FeTeO3F (P21/c)

The starting structure is Materials Project mp-558502.

VASP relaxed the atoms and the lattice in PBE+U, with PBE PAW potentials (O, F, Fe_pv, Te), a 520 eV cutoff, Gaussian smearing of 0.05 eV, U = 5.3 eV on Fe d and 5×5×2 k-points along the computed cell's own vectors. r2SCAN was run once at that geometry, with no U, from the same starting spins. The spins are collinear and spin–orbit coupling is left out, so no moment has an orbital part. An atom's moment is the part within a sphere round it, so the atoms' moments needn't add up to the cell's. In a test, such moments on V to Ni lay typically 0.2 to 0.4 μB from measured ordered moments. In a test, a search of spin orders like the one below ended with antiparallel spins for three in four known antiferromagnets, and with parallel ones for seven in eight ferromagnets.

Computing times, on virtual CPUs of a shared Intel Xeon server
Method | k-points | Work | Runs | Total CPU time
PBE+U (VASP) | 5×5×2 | 1 cell of 24 atoms, relaxed | 6 | 5.2 h
r2SCAN (VASP) | 5×5×2 | 1 cell of 24 atoms, fixed geometry | 1 | 2.7 h
A total includes any relaxation, mostly from another method's geometry, and further runs for band edges, spin states, other properties or references, whose cells and meshes can differ.

The PBE+U formation energy is against the pure elements, each relaxed by the same method but with no U on Fe. It includes the fitted corrections of Wang et al. (2021) that the Materials Project uses: −0.687 eV for each O, −0.462 eV for each F and −2.256 eV for each Fe. In a test on known compounds, such values lay typically 0.05 eV per atom from measured enthalpies, and over 0.18 in one case of ten. It doesn't show whether the crystal is stable against other compounds.

Net spin moment of the 24-atom cell: PBE+U gives 0.00 μB, r2SCAN gives 0.00 μB
Formation energy: PBE+U gives −1.858 eV/atom
Volume: PBE+U gives 13.87 Å³ per atom

In PBE+U the state given has antiparallel spins that cancel, and a gap at the computed k-points. Its spins started with sizes of 5 μB on Fe. The crystal was first relaxed from a start with parallel spins, and two other patterns of signs were then tried at that geometry. The lower lay 24 meV per atom of Fe below the first state, so it was relaxed in its turn and is the one given. The first had parallel spins, with a net moment of 20.00 μB for this cell. An order that wasn't tried may lie lower. The relaxation kept the symmetry of the atoms and their starting spins. Any distortions of under 0.02 Å were then averaged out.

The crystal is monoclinic (P21/c). Its 24-atom cell in JSON:
{"lattice_angstrom": [[5.1541, 0.0, 0.0078], [0.0, 5.2001, 0.0], [-3.493, 0.0, 12.4117]], "species": ["O", "O", "O", "O", "O", "O", "O", "O", "O", "O", "O", "O", "F", "F", "F", "F", "Fe", "Fe", "Fe", "Fe", "Te", "Te", "Te", "Te"], "fractional": [[0.4504, 0.8933, 0.1619], [0.87, 0.4385, 0.569], [0.93, 0.4195, 0.798], [0.5496, 0.1067, 0.8381], [0.13, 0.5615, 0.431], [0.5496, 0.3933, 0.3381], [0.07, 0.9195, 0.702], [0.4504, 0.6067, 0.6619], [0.87, 0.0615, 0.069], [0.13, 0.9385, 0.931], [0.07, 0.5805, 0.202], [0.93, 0.0805, 0.298], [0.7607, 0.9379, 0.4869], [0.2393, 0.0621, 0.5131], [0.7607, 0.5621, 0.9869], [0.2393, 0.4379, 0.0131], [0.894, 0.2562, 0.4291], [0.106, 0.7438, 0.5709], [0.106, 0.7562, 0.0709], [0.894, 0.2438, 0.9291], [0.6761, 0.3079, 0.6694], [0.6761, 0.1921, 0.1694], [0.3239, 0.8079, 0.8306], [0.3239, 0.6921, 0.3306]]}

Spin moments in μB, in the same order of atoms:
PBE+U: −0.08 −0.01 0.09 0.08 0.01 0.08 −0.09 −0.08 −0.01 0.01 −0.09 0.09 0.01 −0.01 0.01 −0.01 4.33 −4.33 −4.33 4.33 −0.01 −0.01 0.01 0.01
r2SCAN: −0.11 −0.02 0.12 0.11 0.02 0.11 −0.12 −0.11 −0.02 0.02 −0.12 0.12 0.02 −0.02 0.02 −0.02 4.15 −4.15 −4.15 4.15 −0.01 −0.01 0.01 0.01